Crystal record: MnRuBi4 (P2/m)

MnRuBi4 was modelled from MnRuAs4 (P2/m) by replacing As by P, then replacing P by Bi.

We optimised the atoms and lattice with plane-wave r2SCAN in VASP, keeping the symmetry. We then ran SCAN (VASP) on the result. For comparison we relaxed it with PBEsol (VASP) and the machine-learned potential MACE-MPA-0.

Computing times, on virtual CPUs of a shared Intel Xeon server
Method | k-points | One run
r2SCAN (VASP) | 7×12×6 | not given
r2SCAN (GPAW) | 7×12×6 | 11 min on 8 CPUs
PBEsol (VASP) | 7×12×6 | not given
SCAN (VASP) | 7×12×6 | not given
v2-sregTM (VASP) | 7×12×6 | not given
MACE-MPA-0 | n/a | under 1 s on 1 CPU
PBEsol+DMFT (w2dynamics) | 10×6×6 | not given
One run is the wall time to compute the 6-atom cell from scratch, at fixed geometry with those k-points, plus any analysis of its bands, orbitals and charges, which differs between methods. DMFT's k-points and times are for primitive cells, which can have fewer atoms, and one run covers its bands and all the iterations of its loop.

r2SCAN tends to overstate a metal's moments. The formation energy's elemental references include antiferromagnetic fcc Mn. The density of states is a broadened average over interpolated bands, and can be 20% or more from the value at the Fermi level itself. The spins were started parallel, and another order may lie lower.

data_MnRuBi4
_symmetry_space_group_name_H-M 'P2/m'
_symmetry_Int_Tables_number 10
_cell_length_a 6.246
_cell_length_b 3.506
_cell_length_c 7.115
_cell_angle_alpha 90
_cell_angle_beta 90.5
_cell_angle_gamma 90
loop_
_atom_site_label
_atom_site_fract_x
_atom_site_fract_y
_atom_site_fract_z
Mn1 0 0 0
Bi1 0.1948 0 0.3672
Bi2 0.6782 0.5 0.1509
Ru1 0.5 0.5 0.5

Property | r2SCAN | PBEsol | MACE-MPA-0 | SCAN
Formation energy (eV/atom) | 0.102 | 0.179 | 0.123 | n/a
Spin moment per atom (μB) | 0.69 | 0.38 | n/a | 0.62
Volume per atom (Å³) | 25.97 | 23.83 | 25.48 | n/a
Bulk modulus (GPa) | n/a | n/a | 58 | n/a
Density of states within 0.4 eV of E_F (states/eV per atom) | 0.49 | 0.62 | n/a | 0.58

It has no band gap in r2SCAN, and the states at the Fermi level are mainly Ru d, Bi p and Mn d. Dynamical mean-field theory (PBEsol+DMFT in w2dynamics; U = 6 eV and J = 0.76 eV on Mn d; U = 4.7 eV and J = 0.62 eV on Ru d) describes the paramagnet at 600 K. Such results depend on U and J. The paramagnet is a metal whose carriers scatter strongly off the large moments of Mn, so no mass enhancement is given. It has unscreened d moments of up to 3.5 μB.

At 0 K, MACE-MPA-0 finds it unstable, with imaginary vibration in a supercell of 48 atoms (down to 39i cm⁻¹). In r2SCAN it is unstable against its elements.